Computed properties of In2GaAsP2 (P4mm)

In2GaAsP2 was built from In3AsSb2 (Cmc21; itself made from InSb by substitution) by replacing Sb by P, then replacing 33.3% of the In by Ga in an ordered pattern.

How was it computed?
We optimised the atoms and lattice with plane-wave PBE, keeping the symmetry. For comparison we relaxed it with the machine-learned potential PET-OMAD-S.

Computing times, on virtual CPUs of a shared Intel Xeon (Granite Rapids) server
Method | k-points | One run
PBE | 10×10×5 | 83 s on 1 CPU
r2SCAN | 10×10×5 | 52 s on 1 CPU
PET-OMAD-S | n/a | under 1 s on 1 CPU
One run is the wall time to compute the 6-atom cell from scratch, at fixed geometry with those k-points, plus any analysis of its bands, orbitals and charges, which differs between methods.

The density of states is a broadened average over interpolated bands, and can be 20% or more from the value at the Fermi level itself. The formation energy's elemental references include orthorhombic P.

Where are the atoms?
The crystal is tetragonal (P4mm). Its primitive cell in fractional coordinates:
a, b, c = 3.907, 3.907, 8.56 Å; α, β, γ = 90°, 90°, 90°
As 0 0 0.1285
Ga 0 0 0.5137
In 0.5 0.5 0.193
In 0.5 0.5 0.8145
P 0.5 0.5 0.5005
P 0 0 0.8498

What is known of its stability?
At 0 K, PET-OMAD-S finds a vibration that is very soft or unstable. In PBE it is unstable against its elements.

What does the calculation predict?
Method | Formation energy (eV/atom) | Volume per atom (Å³) | Density of states within 0.4 eV of E_F (states/eV per atom)
PBE | 0.021 | 21.78 | 0.38
PET-OMAD-S | 0.000 | 20.66 | n/a

It has no band gap in PBE. The tight-binding model GFN1-xTB has no result, as it failed a test of convergence.